Relaxed structures: Y3Cu2

Biaxial strain was applied to Y3Cu2 in the (11-20) plane. Positive strain is tensile. The atoms and the rest of the lattice relaxed, so that the only stress is the imposed one.

Y3Cu2 (P63/m), relaxed in PBEsol (VASP):
{"group": "P6_3/m", "cell": {"a": 7.494, "c": 4.748}, "sites": [["Cu", "2b", 0, 0, 0], ["Cu", "2c", "1/3", "2/3", 0.25], ["Y", "6h", 0.0689, 0.3792, 0.75]]}

Y3Cu2 (P63/m), +1% biaxial strain in the (11-20) plane, relaxed in PBEsol (VASP):
{"group": "P2_1/m", "cell": {"a": 7.394, "b": 4.796, "c": 7.524, "beta": 119.41}, "sites": [["Cu", "2a", 0, 0, 0], ["Cu", "2e", 0.3292, 0.75, 0.6675], ["Y", "2e", 0.0686, 0.25, 0.6895], ["Y", "2e", 0.3118, 0.25, 0.3772], ["Y", "2e", 0.3801, 0.75, 0.0703]]}

Y3Cu2 (P63/m), +2% biaxial strain in the (11-20) plane, relaxed in PBEsol (VASP):
{"group": "P2_1/m", "cell": {"a": 7.301, "b": 4.843, "c": 7.556, "beta": 118.84}, "sites": [["Cu", "2a", 0, 0, 0], ["Cu", "2e", 0.3248, 0.75, 0.6691], ["Y", "2e", 0.0677, 0.25, 0.6893], ["Y", "2e", 0.3136, 0.25, 0.3753], ["Y", "2e", 0.3812, 0.75, 0.072]]}

Y3Cu2 (P63/m), +3% biaxial strain in the (11-20) plane, relaxed in PBEsol (VASP):
{"group": "P2_1/m", "cell": {"a": 7.216, "b": 4.891, "c": 7.59, "beta": 118.28}, "sites": [["Cu", "2a", 0, 0, 0], ["Cu", "2e", 0.321, 0.75, 0.6709], ["Y", "2e", 0.0664, 0.25, 0.6889], ["Y", "2e", 0.315, 0.25, 0.3737], ["Y", "2e", 0.3822, 0.75, 0.0736]]}

Y3Cu2 (P63/m), +3% biaxial strain in the (11-20) plane, other dimensions held, relaxed in PBEsol (VASP):
{"group": "P2_1/m", "cell": {"a": 7.494, "b": 4.891, "c": 7.663, "beta": 119.27}, "sites": [["Cu", "2a", 0, 0, 0], ["Cu", "2e", 0.3401, 0.25, 0.6682], ["Y", "2e", 0.0633, 0.75, 0.3755], ["Y", "2e", 0.3095, 0.75, 0.9307], ["Y", "2e", 0.3781, 0.25, 0.3106]]}
